Relaxed structures: InGa3AlSb5

Biaxial strain was applied to InGa3AlSb5 in the (001) plane. Positive strain is tensile. Indices refer to the conventional cell of the ordered crystal (Imm2). On the tetragonal axes of the simpler crystal in which Al and Ga aren't told apart, (001) is of the type {001}. The atoms and the rest of the lattice relaxed, so that the only stress is the imposed one.

InGa3AlSb5 (Imm2), -2.4% biaxial strain in the (001) plane, relaxed in PBE (VASP):
{"group": "Imm2", "cell": {"a": 4.361, "b": 4.363, "c": 32.059}, "sites": [["Al", "2a", 0, 0, 0.8013], ["Ga", "2a", 0, 0, 0.2037], ["Ga", "2a", 0, 0, 0.3989], ["Ga", "2a", 0, 0, 0.9962], ["In", "2a", 0, 0, 0.6], ["Sb", "2b", 0, 0.5, 0.0444], ["Sb", "2b", 0, 0.5, 0.2524], ["Sb", "2b", 0, 0.5, 0.4475], ["Sb", "2b", 0, 0.5, 0.6554], ["Sb", "2b", 0, 0.5, 0.8502]]}

InGa3AlSb5 (Imm2), -1.2% biaxial strain in the (001) plane, relaxed in PBE (VASP):
{"group": "Imm2", "cell": {"a": 4.415, "b": 4.417, "c": 31.725}, "sites": [["Al", "2a", 0, 0, 0.8013], ["Ga", "2a", 0, 0, 0.2037], ["Ga", "2a", 0, 0, 0.3989], ["Ga", "2a", 0, 0, 0.9961], ["In", "2a", 0, 0, 0.6], ["Sb", "2b", 0, 0.5, 0.0445], ["Sb", "2b", 0, 0.5, 0.2525], ["Sb", "2b", 0, 0.5, 0.4475], ["Sb", "2b", 0, 0.5, 0.6554], ["Sb", "2b", 0, 0.5, 0.8501]]}

InGa3AlSb5 (Imm2), +1.2% biaxial strain in the (001) plane, relaxed in PBE (VASP):
{"group": "Imm2", "cell": {"a": 4.522, "b": 4.524, "c": 31.017}, "sites": [["Al", "2a", 0, 0, 0.8013], ["Ga", "2a", 0, 0, 0.2037], ["Ga", "2a", 0, 0, 0.3989], ["Ga", "2a", 0, 0, 0.9961], ["In", "2a", 0, 0, 0.6], ["Sb", "2b", 0, 0.5, 0.0445], ["Sb", "2b", 0, 0.5, 0.2526], ["Sb", "2b", 0, 0.5, 0.4474], ["Sb", "2b", 0, 0.5, 0.6554], ["Sb", "2b", 0, 0.5, 0.85]]}

InGa3AlSb5 (Imm2), +2.4% biaxial strain in the (001) plane, relaxed in PBE (VASP):
{"group": "Imm2", "cell": {"a": 4.576, "b": 4.578, "c": 30.663}, "sites": [["Al", "2a", 0, 0, 0.8013], ["Ga", "2a", 0, 0, 0.2038], ["Ga", "2a", 0, 0, 0.3988], ["Ga", "2a", 0, 0, 0.9961], ["In", "2a", 0, 0, 0.6], ["Sb", "2b", 0, 0.5, 0.0445], ["Sb", "2b", 0, 0.5, 0.2527], ["Sb", "2b", 0, 0.5, 0.4474], ["Sb", "2b", 0, 0.5, 0.6554], ["Sb", "2b", 0, 0.5, 0.8499]]}

InGa3AlSb5 (Imm2), +2.4% biaxial strain in the (001) plane, other dimensions held, relaxed in PBE (VASP):
{"group": "Imm2", "cell": {"a": 4.576, "b": 4.578, "c": 31.384}, "sites": [["Al", "2a", 0, 0, 0.8013], ["Ga", "2a", 0, 0, 0.2037], ["Ga", "2a", 0, 0, 0.3988], ["Ga", "2a", 0, 0, 0.9962], ["In", "2a", 0, 0, 0.6], ["Sb", "2b", 0, 0.5, 0.0446], ["Sb", "2b", 0, 0.5, 0.2526], ["Sb", "2b", 0, 0.5, 0.4475], ["Sb", "2b", 0, 0.5, 0.6553], ["Sb", "2b", 0, 0.5, 0.8499]]}
